Crystal record: Rb2PbSb2 (Ibam)

Rb2PbSb2 was modelled from Rb2SnSb2 (Ibam) by replacing Sn by Pb.

HSE06: hybrid DFT (our DFT code), gave the structure
r2SCAN: meta-GGA DFT (our DFT code), relaxed for itself
SevenNet-0+D3(BJ): machine-learned potential, relaxed for itself
rSCAN: meta-GGA DFT (VASP), at the HSE06 geometry

Computing times, on virtual CPUs of a shared AMD EPYC server
Method | k-points | One run
HSE06 (our DFT code) | 3×3×3 | 50 s on 2 CPUs
r2SCAN (our DFT code) | 5×5×5 | 93 s on 1 CPU
rSCAN (VASP) | 5×5×5 | not given
DD-RSH-CAM (VASP) | 3×3×3 | not given
SevenNet-0+D3(BJ) | n/a | under 1 s on 1 CPU
One run is the wall time to compute the 10-atom cell from scratch, at fixed geometry with those k-points, plus any analysis of its bands, orbitals and charges, which differs between methods. One run of DD-RSH-CAM (VASP) leaves out the run for its permittivity. Semilocal runs correct the energies, forces and stresses of HSE06 (our DFT code) for a coarse k-mesh, and a single run's time leaves them out.

Spin-orbit coupling is left out of the properties listed below, though the crystal holds Pb and Sb.

The crystal is orthorhombic (Ibam). Its primitive cell in fractional coordinates:
a, b, c = 9.314, 9.314, 9.314 Å; α, β, γ = 129.99°, 72.54°, 131.09°
Rb 0.8606 0.67 0.5306
Rb 0.1394 0.33 0.4694
Rb 0.6394 0.17 0.8093
Rb 0.3606 0.83 0.1907
Pb 0.75 0.75 0
Pb 0.25 0.25 0
Sb 0.6094 0.6845 0.2938
Sb 0.3906 0.3155 0.7062
Sb 0.8906 0.1845 0.0751
Sb 0.1094 0.8155 0.9249

Property | HSE06 | r2SCAN | SevenNet-0+D3(BJ) | rSCAN
Band gap (eV) | 0.87 | 0.43 | n/a | 0.46
Formation energy (eV/atom) | −0.312 | −0.395 | −0.246 | n/a
Volume per atom (Å³) | 45.59 | 45.37 | 43.42 | n/a
Bulk modulus (GPa) | 14 | 14 | n/a | n/a
Harmonic-mean electron mass (m_e) | n/a | 1.312 | n/a | n/a
Shear modulus (GPa) | 5 | 5 | n/a | n/a

Local-orbital LDA in the program CP2K disagrees on the band gap, giving 0.16 eV.

At 0 K, PBEsol in our DFT code finds almost no stiffness against one strain.